Crystal record: KLiAg2Cl4 (I222)

This crystal was derived from KLiAg2Br4 (I222) by replacing Br by Cl.

How was it computed?
PBEsol: plane-wave DFT (VASP), gave the structure
HSE06: hybrid DFT (Quantum ESPRESSO), at the PBEsol geometry
PET-OMat-S+D3(BJ): machine-learned potential, relaxed for itself
r2SCAN: meta-GGA DFT (GPAW), relaxed for itself

Computing times, on virtual CPUs of a shared Intel Xeon server
Method | k-points | One run
PBEsol (VASP) | 5×5×5 | not given
r2SCAN (GPAW) | 5×5×5 | 6.3 min on 8 CPUs
MVS (VASP) | 5×5×5 | not given
DD-r2SCANH (VASP) | 3×3×3 | not given
HSE06 (Quantum ESPRESSO) | 3×3×3 | not given
HSE06+BSE (VASP) | 5×5×5 | not given
PET-OMat-S+D3(BJ) | n/a | under 1 s on 1 CPU
One run is the wall time to compute the 8-atom cell from scratch, at fixed geometry with those k-points, plus any analysis of its bands, orbitals and charges, which differs between methods. One run of DD-r2SCANH (VASP) leaves out the run for its permittivity. The time of a method with +BSE in its name includes its semilocal bands and screening, but not the run whose gap it borrows.

The HSE06 k-mesh misses a band edge, which was reached by a step of 0.22 eV along the PBEsol bands.

Where are the atoms?
Orthorhombic, I222 (No. 23), with a = 6.711 Å, b = 7.109 Å, c = 7.931 Å
Li 2c (0, 0, 1/2)
K 2a (0, 0, 0)
Cl 8k (0.207, 0.196, 0.336)
Ag 4j (0, 1/2, 0.180)

Li has 4 Cl at 2.36 Å.

What is known of its stability?
At 0 K, PBEsol finds no imaginary vibration at the zone centre.

What does the calculation predict?
Property | Method and value
Band gap (eV) | PBEsol gives 1.54, HSE06 gives 2.85, r2SCAN gives 1.90
Formation energy (eV/atom) | PBEsol gives −1.177, PET-OMat-S+D3(BJ) gives −1.371
Volume per atom (Å³) | PBEsol gives 23.65, PET-OMat-S+D3(BJ) gives 23.40, r2SCAN gives 23.89
Mean static permittivity | PBEsol gives 7.8
Bulk modulus (GPa) | PBEsol gives 18, PET-OMat-S+D3(BJ) gives 22, r2SCAN gives 22
Harmonic-mean electron mass (m_e) | PBEsol gives 0.504

In PBEsol the gap is indirect; the valence edge is mainly Ag d and Cl p; the conduction edge is mainly Ag s and Ag d. The hybrid DD-r2SCANH in the program VASP disagrees on the band gap, giving 4.13 eV. Local-orbital LDA in the program SIESTA disagrees on the volume per atom, giving 21.03 Å³. Excitons were added by the Bethe-Salpeter equation (HSE06+BSE, in VASP), on r2SCAN bands moved rigidly to the gap of HSE06. In tests, such excitons' binding energies lay 10 to 90% above those of published calculations. The ions are held still. In a polar crystal their screening weakens the real binding, at times severalfold if it is well under 1 eV. The equation's k-mesh and limited bands can put its refractive index 5% off, or 10% near the absorption edge. HSE06's gap is often 1 to 3 eV too narrow in a wide-gap crystal, and about 1 eV in a thin film, which puts the excitons too low by as much, and an index up to 15% too high. In HSE06+BSE, the lowest direct exciton's binding energy is 0.89 eV, the lowest bright exciton's energy is 3.19 eV and the mean refractive index at 589 nm is 2.02. The binding energy counts from the smallest direct gap, and that exciton is dark or weak.